Relaxed structures: Ge2Ga2Te5

Biaxial strain was applied to Ge2Ga2Te5 in the (0001) plane. Positive strain is tensile. Indices refer to the conventional cell of the ordered crystal (P-3m1). The atoms and the rest of the lattice relaxed, so that the only stress is the imposed one.

Ge2Ga2Te5 (P-3m1), -1% biaxial strain in the (0001) plane, relaxed in r2SCAN+rVV10 (VASP):
{"group": "P-3m1", "cell": {"a": 4.043, "c": 16.938}, "sites": [["Ga", "2c", 0, 0, 0.321], ["Ge", "2d", "1/3", "2/3", 0.8943], ["Te", "1a", 0, 0, 0], ["Te", "2d", "1/3", "2/3", 0.2043], ["Te", "2d", "1/3", "2/3", 0.5987]]}

Ge2Ga2Te5 (P-3m1), -0.5% biaxial strain in the (0001) plane, relaxed in r2SCAN+rVV10 (VASP):
{"group": "P-3m1", "cell": {"a": 4.063, "c": 16.837}, "sites": [["Ga", "2c", 0, 0, 0.3215], ["Ge", "2d", "1/3", "2/3", 0.8943], ["Te", "1a", 0, 0, 0], ["Te", "2d", "1/3", "2/3", 0.2045], ["Te", "2d", "1/3", "2/3", 0.5982]]}

Ge2Ga2Te5 (P-3m1), -0.5% biaxial strain in the (0001) plane, relaxed in rev-vdW-DF2 (VASP):
{"group": "P-3m1", "cell": {"a": 4.099, "c": 16.719}, "sites": [["Ga", "2c", 0, 0, 0.3259], ["Ge", "2d", "1/3", "2/3", 0.8926], ["Te", "1a", 0, 0, 0], ["Te", "2d", "1/3", "2/3", 0.2078], ["Te", "2d", "1/3", "2/3", 0.5915]]}

Ge2Ga2Te5 (P-3m1), +0.5% biaxial strain in the (0001) plane, relaxed in r2SCAN+rVV10 (VASP):
{"group": "P-3m1", "cell": {"a": 4.104, "c": 16.671}, "sites": [["Ga", "2c", 0, 0, 0.3219], ["Ge", "2d", "1/3", "2/3", 0.8945], ["Te", "1a", 0, 0, 0], ["Te", "2d", "1/3", "2/3", 0.2044], ["Te", "2d", "1/3", "2/3", 0.5979]]}

Ge2Ga2Te5 (P-3m1), +0.5% biaxial strain in the (0001) plane, relaxed in rev-vdW-DF2 (VASP):
{"group": "P-3m1", "cell": {"a": 4.141, "c": 16.524}, "sites": [["Ga", "2c", 0, 0, 0.3269], ["Ge", "2d", "1/3", "2/3", 0.8925], ["Te", "1a", 0, 0, 0], ["Te", "2d", "1/3", "2/3", 0.208], ["Te", "2d", "1/3", "2/3", 0.5905]]}

Ge2Ga2Te5 (P-3m1), +1% biaxial strain in the (0001) plane, other dimensions held, relaxed in r2SCAN+rVV10 (VASP):
{"group": "P-3m1", "cell": {"a": 4.125, "c": 16.741}, "sites": [["Ga", "2c", 0, 0, 0.3209], ["Ge", "2d", "1/3", "2/3", 0.8949], ["Te", "1a", 0, 0, 0], ["Te", "2d", "1/3", "2/3", 0.2035], ["Te", "2d", "1/3", "2/3", 0.5996]]}

Ge2Ga2Te5 (P-3m1), +1% biaxial strain in the (0001) plane, other dimensions held, relaxed in rev-vdW-DF2 (VASP):
{"group": "P-3m1", "cell": {"a": 4.161, "c": 16.619}, "sites": [["Ga", "2c", 0, 0, 0.3256], ["Ge", "2d", "1/3", "2/3", 0.8931], ["Te", "1a", 0, 0, 0], ["Te", "2d", "1/3", "2/3", 0.2068], ["Te", "2d", "1/3", "2/3", 0.5926]]}
